Relaxed structures: Na2NiSnO4

One point defect at a time was put into Na2NiSnO4: Na vacancy (site 2 of 2); Na-on-Ni antisite. The perfect cell has 32 atoms. Its lattice was held, and the atoms relaxed.

Na2NiSnO4 (P2/m), spin-polarized, relaxed in r2SCAN (VASP):
{"group": "P2/m", "cell": {"a": 5.34, "b": 3.131, "c": 5.631, "beta": 108.29}, "sites": [["Na", "1a", 0, 0, 0], ["Na", "1e", 0.5, 0.5, 0], ["Ni", "1f", 0, 0.5, 0.5], ["O", "2m", 0.242, 0, 0.703], ["O", "2n", 0.2675, 0.5, 0.2879], ["Sn", "1g", 0.5, 0, 0.5]]}

Na2NiSnO4 (P2/m), spin-polarized, relaxed in PBEsol (VASP):
{"group": "P2/m", "cell": {"a": 5.335, "b": 3.138, "c": 5.651, "beta": 108.27}, "sites": [["Na", "1a", 0, 0, 0], ["Na", "1e", 0.5, 0.5, 0], ["Ni", "1f", 0, 0.5, 0.5], ["O", "2m", 0.2387, 0, 0.7003], ["O", "2n", 0.2655, 0.5, 0.2884], ["Sn", "1g", 0.5, 0, 0.5]]}

A neutral Na vacancy (site 2 of 2) in Na2NiSnO4 (P2/m), 32-atom cell, spin-polarized, relaxed in r2SCAN (VASP):
{"group": "C2/m", "cell": {"a": 10.681, "b": 12.526, "c": 6.43, "beta": 123.75}, "sites": [["Na", "2b", 0, 0.5, 0], ["Na", "4g", 0, 0.2441, 0], ["Na", "8j", 0.2399, 0.1219, 0.9941], ["Ni", "2c", 0, 0, 0.5], ["Ni", "2d", 0, 0.5, 0.5], ["Ni", "4h", 0, 0.2511, 0.5], ["O", "4i", 0.2357, 0.5, 0.7041], ["O", "4i", 0.2413, 0, 0.7119], ["O", "8j", 0.0184, 0.372, 0.3022], ["O", "8j", 0.0188, 0.1302, 0.3132], ["O", "8j", 0.2425, 0.2503, 0.7145], ["Sn", "8j", 0.2483, 0.1248, 0.4963]]}

A neutral Na vacancy (site 2 of 2) in Na2NiSnO4 (P2/m), 32-atom cell, spin-polarized, relaxed in PBEsol (VASP):
{"group": "C2/m", "cell": {"a": 10.67, "b": 12.554, "c": 6.442, "beta": 123.59}, "sites": [["Na", "2b", 0, 0.5, 0], ["Na", "4g", 0, 0.2449, 0], ["Na", "8j", 0.24, 0.1214, 0.9954], ["Ni", "2c", 0, 0, 0.5], ["Ni", "2d", 0, 0.5, 0.5], ["Ni", "4h", 0, 0.2509, 0.5], ["O", "4i", 0.2345, 0.5, 0.7037], ["O", "4i", 0.2402, 0, 0.712], ["O", "8j", 0.0183, 0.3723, 0.306], ["O", "8j", 0.0184, 0.1296, 0.3163], ["O", "8j", 0.2416, 0.2502, 0.7144], ["Sn", "8j", 0.2483, 0.1247, 0.4964]]}

A neutral Na-on-Ni antisite in Na2NiSnO4 (P2/m), 32-atom cell, spin-polarized, relaxed in r2SCAN (VASP):
{"group": "C2/m", "cell": {"a": 10.681, "b": 12.526, "c": 6.43, "beta": 123.75}, "sites": [["Na", "2a", 0, 0, 0], ["Na", "2b", 0, 0.5, 0], ["Na", "2d", 0, 0.5, 0.5], ["Na", "4g", 0, 0.2436, 0], ["Na", "8j", 0.2471, 0.3745, 0.9966], ["Ni", "2c", 0, 0, 0.5], ["Ni", "4h", 0, 0.2501, 0.5], ["O", "4i", 0.243, 0, 0.7177], ["O", "4i", 0.2463, 0, 0.2831], ["O", "8j", 0.0187, 0.1241, 0.3097], ["O", "8j", 0.0191, 0.3621, 0.2869], ["O", "8j", 0.2393, 0.2513, 0.7125], ["Sn", "8j", 0.2472, 0.3747, 0.4954]]}

A neutral Na-on-Ni antisite in Na2NiSnO4 (P2/m), 32-atom cell, spin-polarized, relaxed in PBEsol (VASP):
{"group": "C2/m", "cell": {"a": 10.67, "b": 12.554, "c": 6.442, "beta": 123.59}, "sites": [["Na", "2a", 0, 0, 0], ["Na", "2b", 0, 0.5, 0], ["Na", "2d", 0, 0.5, 0.5], ["Na", "4g", 0, 0.2439, 0], ["Na", "8j", 0.2467, 0.3742, 0.9963], ["Ni", "2c", 0, 0, 0.5], ["Ni", "4h", 0, 0.2497, 0.5], ["O", "4i", 0.242, 0, 0.7175], ["O", "4i", 0.2456, 0, 0.2822], ["O", "8j", 0.0185, 0.1245, 0.3133], ["O", "8j", 0.0194, 0.3611, 0.2887], ["O", "8j", 0.2378, 0.2514, 0.7121], ["Sn", "8j", 0.2476, 0.3746, 0.4956]]}
